Relaxed structures: CdZn2STe2

In CdZn2STe2, a fraction x of the Te atoms was replaced by Se. Every composition used one cell of 12 atoms with 4 of these sites, and the atoms and the lattice relaxed.

Cd2Zn4S2Te3Se (C2), relaxed in PBEsol:
{"group": "C2", "cell": {"a": 8.179, "b": 18.926, "c": 4.13, "beta": 119.93}, "sites": [["Cd", "4c", 0.2399, 0.7535, 0.5196], ["S", "4c", 0.2466, 0.9983, 0.4946], ["Se", "2b", 0, 0.8494, 0.5], ["Te", "2a", 0, 0.1546, 0], ["Te", "2a", 0, 0.6535, 0], ["Te", "2b", 0, 0.3462, 0.5], ["Zn", "2a", 0, 0.4324, 0], ["Zn", "2a", 0, 0.9248, 0], ["Zn", "2b", 0, 0.0688, 0.5], ["Zn", "2b", 0, 0.5666, 0.5]]}

Cd2Zn4S2Te3Se (C2), relaxed in r2SCAN:
{"group": "C2", "cell": {"a": 8.252, "b": 19.215, "c": 4.153, "beta": 119.84}, "sites": [["Cd", "4c", 0.2405, 0.2535, 0.52], ["S", "4c", 0.2471, 0.4983, 0.4956], ["Se", "2b", 0, 0.349, 0.5], ["Te", "2a", 0, 0.1541, 0], ["Te", "2a", 0, 0.6546, 0], ["Te", "2b", 0, 0.846, 0.5], ["Zn", "2a", 0, 0.4245, 0], ["Zn", "2a", 0, 0.9318, 0], ["Zn", "2b", 0, 0.0674, 0.5], ["Zn", "2b", 0, 0.5691, 0.5]]}

CdZn2STeSe (I212121), relaxed in PBEsol:
{"group": "I2_12_12_1", "cell": {"a": 4.052, "b": 7.017, "c": 18.739}, "sites": [["Cd", "4a", 0.1862, 0, 0.25], ["S", "4b", 0.25, 0.0063, 0.5], ["Se", "4c", 0, 0.25, 0.3473], ["Te", "4c", 0, 0.25, 0.8442], ["Zn", "4c", 0, 0.25, 0.0663], ["Zn", "4c", 0, 0.25, 0.576]]}

CdZn2STeSe (I212121), relaxed in r2SCAN:
{"group": "I2_12_12_1", "cell": {"a": 4.074, "b": 7.082, "c": 19.013}, "sites": [["Cd", "4a", 0.1863, 0, 0.25], ["S", "4b", 0.25, 0.0052, 0.5], ["Se", "4c", 0, 0.25, 0.3473], ["Te", "4c", 0, 0.25, 0.8437], ["Zn", "4c", 0, 0.25, 0.067], ["Zn", "4c", 0, 0.25, 0.5762]]}

Cd2Zn4S2TeSe3 (C2), relaxed in PBEsol:
{"group": "C2", "cell": {"a": 7.987, "b": 18.546, "c": 3.985, "beta": 119.41}, "sites": [["Cd", "4c", 0.2413, 0.2534, 0.9608], ["S", "4c", 0.2467, 0.9982, 0], ["Se", "2a", 0, 0.3462, 0], ["Se", "2a", 0, 0.8461, 0], ["Se", "2b", 0, 0.1543, 0.5], ["Te", "2b", 0, 0.6573, 0.5], ["Zn", "2a", 0, 0.0751, 0], ["Zn", "2a", 0, 0.5665, 0], ["Zn", "2b", 0, 0.4265, 0.5], ["Zn", "2b", 0, 0.9248, 0.5]]}

Cd2Zn4S2TeSe3 (C2), relaxed in r2SCAN:
{"group": "C2", "cell": {"a": 8.052, "b": 18.809, "c": 4.003, "beta": 119.34}, "sites": [["Cd", "4c", 0.2416, 0.7533, 0.9609], ["S", "4c", 0.2473, 0.4982, 0.9999], ["Se", "2a", 0, 0.3461, 0], ["Se", "2a", 0, 0.8457, 0], ["Se", "2b", 0, 0.6545, 0.5], ["Te", "2b", 0, 0.1575, 0.5], ["Zn", "2a", 0, 0.0671, 0], ["Zn", "2a", 0, 0.5753, 0], ["Zn", "2b", 0, 0.4246, 0.5], ["Zn", "2b", 0, 0.926, 0.5]]}

CdZn2SSe2 (C222), relaxed in HSE06:
{"group": "C222", "cell": {"a": 3.957, "b": 6.962, "c": 9.306}, "sites": [["Cd", "2b", 0, 0.5, 0], ["S", "2c", 0, 0.5, 0.5], ["Se", "4k", 0.25, 0.25, 0.1873], ["Zn", "4k", 0.25, 0.25, 0.6497]]}

CdZn2SSe2 (C222), relaxed in PBEsol:
{"group": "C222", "cell": {"a": 3.912, "b": 6.901, "c": 9.169}, "sites": [["Cd", "2b", 0, 0.5, 0], ["S", "2c", 0, 0.5, 0.5], ["Se", "4k", 0.25, 0.25, 0.1886], ["Zn", "4k", 0.25, 0.25, 0.6482]]}

CdZn2SSe2 (C222), relaxed in r2SCAN:
{"group": "C222", "cell": {"a": 3.928, "b": 6.955, "c": 9.296}, "sites": [["Cd", "2b", 0, 0.5, 0], ["S", "2c", 0, 0.5, 0.5], ["Se", "4k", 0.25, 0.25, 0.1882], ["Zn", "4k", 0.25, 0.25, 0.6488]]}
